Ti3Ni2Cu (P-3m1)

Ti3Ni2Cu was modelled from Ti3Co2Cu (P-3m1; itself made from TiCo by substitution) by replacing Co by Ni.

How was it computed?
r2SCAN: meta-GGA DFT (VASP), gave the structure
PBEsol: plane-wave DFT (VASP), relaxed for itself
MACE-MPA-0: machine-learned potential, relaxed for itself
WC: plane-wave DFT with the Wu-Cohen GGA (GPAW), at the r2SCAN geometry

Computing times, on virtual CPUs of a shared Intel Xeon server
Method | k-points | One run
r2SCAN (VASP) | 11×11×8 | not given
r2SCAN (GPAW) | 11×11×8 | 2.8 min on 8 CPUs
PBEsol (VASP) | 11×11×8 | not given
WC (GPAW) | 11×11×8 | 3.9 min on 2 CPUs
SCAN+rVV10 (VASP) | 11×11×8 | not given
LAK (VASP) | 11×11×8 | not given
MACE-MPA-0 | n/a | under 1 s on 1 CPU
One run is the wall time to compute the 6-atom cell from scratch, at fixed geometry with those k-points, plus any analysis of its bands, orbitals and charges, which differs between methods.

The properties listed below are for a state with no moment on Ni. The density of states is a broadened average over interpolated bands, and can be 20% or more from the value at the Fermi level itself.

Where are the atoms?
The crystal is trigonal, P-3m1 (No. 164), with a = 4.207 Å, c = 5.371 Å. Its sites are Ti 2d (1/3, 2/3, 0.189), 1b (0, 0, 1/2); Ni 2d (2/3, 1/3, 0.276); Cu 1a (0, 0, 0).

What is known of its stability?
At 0 K, MACE-MPA-0 finds no imaginary vibration in a supercell of 48 atoms.

What does the calculation predict?
Property | Method and value
Formation energy (eV/atom) | r2SCAN gives −0.254, PBEsol gives −0.269, MACE-MPA-0 gives −0.255
Volume per atom (Å³) | r2SCAN gives 13.72, PBEsol gives 13.39, MACE-MPA-0 gives 14.04
Bulk modulus (GPa) | MACE-MPA-0 gives 136
Density of states at E_F (states/eV per atom) | r2SCAN gives 1.18, PBEsol gives 1.31, WC gives 1.31

It has no band gap in r2SCAN, and the states at the Fermi level are mainly Ti d and Ni d.